Relaxed structures: LaY3O6

Biaxial strain was applied to LaY3O6 in the (0001) plane. Positive strain is tensile. The atoms and the rest of the lattice relaxed, so that the only stress is the imposed one.

LaY3O6 (R3), -0.5% biaxial strain in the (0001) plane, relaxed in PBEsol (VASP):
{"group": "R3", "cell": {"a": 5.828, "c": 15.103}, "sites": [["La", "3a", 0, 0, 0.1312], ["O", "9b", 0.0384, 0.6739, 0.9201], ["O", "9b", 0.066, 0.37, 0.4178], ["Y", "3a", 0, 0, 0.3543], ["Y", "3a", 0, 0, 0.6421], ["Y", "3a", 0, 0, 0.8589]]}

LaY3O6 (R3), -1% biaxial strain in the (0001) plane, relaxed in PBEsol (VASP):
{"group": "R3", "cell": {"a": 5.799, "c": 15.192}, "sites": [["La", "3a", 0, 0, 0.1316], ["O", "9b", 0.0381, 0.6738, 0.92], ["O", "9b", 0.0662, 0.3696, 0.4178], ["Y", "3a", 0, 0, 0.3538], ["Y", "3a", 0, 0, 0.6425], ["Y", "3a", 0, 0, 0.8587]]}

LaY3O6 (R3), -1.5% biaxial strain in the (0001) plane, relaxed in PBEsol (VASP):
{"group": "R3", "cell": {"a": 5.77, "c": 15.283}, "sites": [["La", "3a", 0, 0, 0.868], ["O", "9b", 0.0069, 0.7044, 0.7467], ["O", "9b", 0.0306, 0.2976, 0.2489], ["Y", "3a", 0, 0, 0.1415], ["Y", "3a", 0, 0, 0.3571], ["Y", "3a", 0, 0, 0.6466]]}

LaY3O6 (R3), -1.5% biaxial strain in the (0001) plane, other dimensions held, relaxed in PBEsol (VASP):
{"group": "R3", "cell": {"a": 5.77, "c": 15.017}, "sites": [["La", "3a", 0, 0, 0.8696], ["O", "9b", 0.007, 0.7054, 0.7466], ["O", "9b", 0.0308, 0.2969, 0.2486], ["Y", "3a", 0, 0, 0.1407], ["Y", "3a", 0, 0, 0.3583], ["Y", "3a", 0, 0, 0.6457]]}
